Relaxed structures: Lu5Si3

The amount of As in Lu5Si3 was varied, by putting it in place of one Si atom in cells of 32 and 16 atoms. In each cell the atoms and the lattice relaxed.

Lu5Si3 (P63/mcm), relaxed in r2SCAN:
{"group": "P6_3/mcm", "cell": {"a": 8.187, "c": 6.13}, "sites": [["Lu", "4d", "1/3", "2/3", 0], ["Lu", "6g", 0, 0.2419, 0.25], ["Si", "6g", 0, 0.3944, 0.75]]}

Lu5Si3 (P63/mcm), relaxed in PBEsol:
{"group": "P6_3/mcm", "cell": {"a": 8.124, "c": 6.048}, "sites": [["Lu", "4d", "1/3", "2/3", 0], ["Lu", "6g", 0, 0.2415, 0.25], ["Si", "6g", 0, 0.3955, 0.75]]}

Lu5Si3 (P63/mcm), relaxed in HSE06:
{"group": "P6_3/mcm", "cell": {"a": 8.229, "c": 6.18}, "sites": [["Lu", "4d", "1/3", "2/3", 0], ["Lu", "6g", 0, 0.2418, 0.25], ["Si", "6g", 0, 0.3948, 0.75]]}

Lu5Si3 (P63/mcm), relaxed in HISS:
{"group": "P6_3/mcm", "cell": {"a": 8.211, "c": 6.166}, "sites": [["Lu", "4d", "1/3", "2/3", 0], ["Lu", "6g", 0, 0.2418, 0.25], ["Si", "6g", 0, 0.3948, 0.75]]}

As substituting for Si in Lu5Si3 (P63/mcm), 8.33% As, relaxed in r2SCAN:
{"group": "Amm2", "cell": {"a": 12.228, "b": 14.182, "c": 8.19}, "sites": [["As", "2b", 0.5, 0, 0.6096], ["Lu", "2a", 0, 0, 0.2424], ["Lu", "2b", 0.5, 0, 0.2407], ["Lu", "4c", 0.2471, 0, 0.7577], ["Lu", "4d", 0, 0.1211, 0.879], ["Lu", "4e", 0.5, 0.1224, 0.8817], ["Lu", "8f", 0.1252, 0.167, 0.4999], ["Lu", "8f", 0.2505, 0.1211, 0.1207], ["Lu", "8f", 0.3744, 0.1678, 0.499], ["Si", "2a", 0, 0, 0.6063], ["Si", "4c", 0.2493, 0, 0.3933], ["Si", "4d", 0, 0.1971, 0.1971], ["Si", "4e", 0.5, 0.1972, 0.1978], ["Si", "8f", 0.2509, 0.1968, 0.8024]]}

As substituting for Si in Lu5Si3 (P63/mcm), 8.33% As, relaxed in PBEsol:
{"group": "Amm2", "cell": {"a": 12.063, "b": 14.073, "c": 8.126}, "sites": [["As", "2b", 0.5, 0, 0.6082], ["Lu", "2a", 0, 0, 0.2419], ["Lu", "2b", 0.5, 0, 0.2404], ["Lu", "4c", 0.2477, 0, 0.7583], ["Lu", "4d", 0, 0.1207, 0.8793], ["Lu", "4e", 0.5, 0.1221, 0.8818], ["Lu", "8f", 0.1251, 0.167, 0.5], ["Lu", "8f", 0.2505, 0.1209, 0.1204], ["Lu", "8f", 0.3745, 0.1676, 0.499], ["Si", "2a", 0, 0, 0.605], ["Si", "4c", 0.2491, 0, 0.3946], ["Si", "4d", 0, 0.1977, 0.1977], ["Si", "4e", 0.5, 0.1978, 0.1983], ["Si", "8f", 0.2508, 0.1974, 0.8018]]}

As substituting for Si in Lu5Si3 (P63/mcm), 8.33% As, relaxed in HSE06:
{"group": "Amm2", "cell": {"a": 12.325, "b": 14.256, "c": 8.231}, "sites": [["As", "2a", 0, 0, 0.6089], ["Lu", "2a", 0, 0, 0.2407], ["Lu", "2b", 0.5, 0, 0.2423], ["Lu", "4c", 0.2528, 0, 0.7577], ["Lu", "4d", 0, 0.1223, 0.8816], ["Lu", "4e", 0.5, 0.121, 0.8791], ["Lu", "8f", 0.1255, 0.1679, 0.4991], ["Lu", "8f", 0.2496, 0.1211, 0.1207], ["Lu", "8f", 0.3748, 0.1669, 0.4999], ["Si", "2b", 0.5, 0, 0.6059], ["Si", "4c", 0.2502, 0, 0.3938], ["Si", "4d", 0, 0.1974, 0.1979], ["Si", "4e", 0.5, 0.1973, 0.1973], ["Si", "8f", 0.2491, 0.197, 0.8021]]}

As substituting for Si in Lu5Si3 (P63/mcm), 8.33% As, relaxed in HISS:
{"group": "Amm2", "cell": {"a": 12.297, "b": 14.224, "c": 8.213}, "sites": [["As", "2a", 0, 0, 0.6089], ["Lu", "2a", 0, 0, 0.2408], ["Lu", "2b", 0.5, 0, 0.2423], ["Lu", "4c", 0.253, 0, 0.7577], ["Lu", "4d", 0, 0.1223, 0.8816], ["Lu", "4e", 0.5, 0.1211, 0.879], ["Lu", "8f", 0.1256, 0.1678, 0.4992], ["Lu", "8f", 0.2496, 0.1211, 0.1207], ["Lu", "8f", 0.3748, 0.1669, 0.4999], ["Si", "2b", 0.5, 0, 0.6058], ["Si", "4c", 0.2503, 0, 0.3938], ["Si", "4d", 0, 0.1974, 0.198], ["Si", "4e", 0.5, 0.1973, 0.1973], ["Si", "8f", 0.2491, 0.197, 0.8021]]}

As substituting for Si in Lu5Si3 (P63/mcm), 16.7% As, relaxed in r2SCAN:
16
Lattice="0 0 -6.0989 4.0963 -7.0906 0 -4.0963 -7.0906 0" pbc="T T T"
Lu -0.969 -12.443 -4.574
Si -2.477 -9.887 -4.574
Lu -2.119 -7.091 -4.574
As 0.903 -7.091 -4.574
Si -2.477 -4.294 -4.574
Lu -0.969 -1.738 -4.574
Lu -0.008 -9.474 -3.04
Lu -0.008 -4.708 -3.04
Lu 0.986 -12.461 -1.525
Si 2.473 -9.876 -1.525
Si -0.883 -7.091 -1.525
Lu 2.106 -7.091 -1.525
Si 2.473 -4.305 -1.525
Lu 0.986 -1.72 -1.525
Lu -0.008 -9.474 -0.009
Lu -0.008 -4.708 -0.009

As substituting for Si in Lu5Si3 (P63/mcm), 16.7% As, relaxed in PBEsol:
16
Lattice="0 0 -6.0182 4.0645 -7.0362 0 -4.0645 -7.0362 0" pbc="T T T"
Lu -0.962 -12.353 -4.514
Si -2.453 -9.82 -4.514
Lu -2.106 -7.036 -4.514
As 0.883 -7.036 -4.514
Si -2.453 -4.253 -4.514
Lu -0.962 -1.719 -4.514
Lu -0.008 -9.399 -3.002
Lu -0.008 -4.674 -3.002
Lu 0.977 -12.369 -1.505
Si 2.449 -9.81 -1.505
Si -0.865 -7.036 -1.505
Lu 2.096 -7.036 -1.505
Si 2.449 -4.262 -1.505
Lu 0.977 -1.703 -1.505
Lu -0.008 -9.399 -0.007
Lu -0.008 -4.674 -0.007

As substituting for Si in Lu5Si3 (P63/mcm), 16.7% As, relaxed in HSE06:
16
Lattice="0 0 -6.148 4.1162 -7.1277 0 -4.1162 -7.1277 0" pbc="T T T"
Lu -0.974 -12.51 -4.611
Si -2.487 -9.942 -4.611
Lu -2.13 -7.128 -4.611
As 0.9 -7.128 -4.611
Si -2.487 -4.314 -4.611
Lu -0.974 -1.745 -4.611
Lu -0.008 -9.524 -3.066
Lu -0.008 -4.732 -3.066
Lu 0.992 -12.527 -1.537
Si 2.483 -9.93 -1.537
Si -0.881 -7.128 -1.537
Lu 2.118 -7.128 -1.537
Si 2.483 -4.325 -1.537
Lu 0.992 -1.728 -1.537
Lu -0.008 -9.524 -0.008
Lu -0.008 -4.732 -0.008

As substituting for Si in Lu5Si3 (P63/mcm), 16.7% As, relaxed in HISS:
16
Lattice="0 0 -6.1339 4.1068 -7.1112 0 -4.1068 -7.1112 0" pbc="T T T"
Lu -0.972 -12.481 -4.6
Si -2.482 -9.919 -4.6
Lu -2.125 -7.111 -4.6
As 0.899 -7.111 -4.6
Si -2.482 -4.303 -4.6
Lu -0.972 -1.741 -4.6
Lu -0.008 -9.502 -3.058
Lu -0.008 -4.721 -3.058
Lu 0.989 -12.498 -1.533
Si 2.477 -9.908 -1.533
Si -0.88 -7.111 -1.533
Lu 2.112 -7.111 -1.533
Si 2.477 -4.315 -1.533
Lu 0.989 -1.724 -1.533
Lu -0.008 -9.502 -0.009
Lu -0.008 -4.721 -0.009
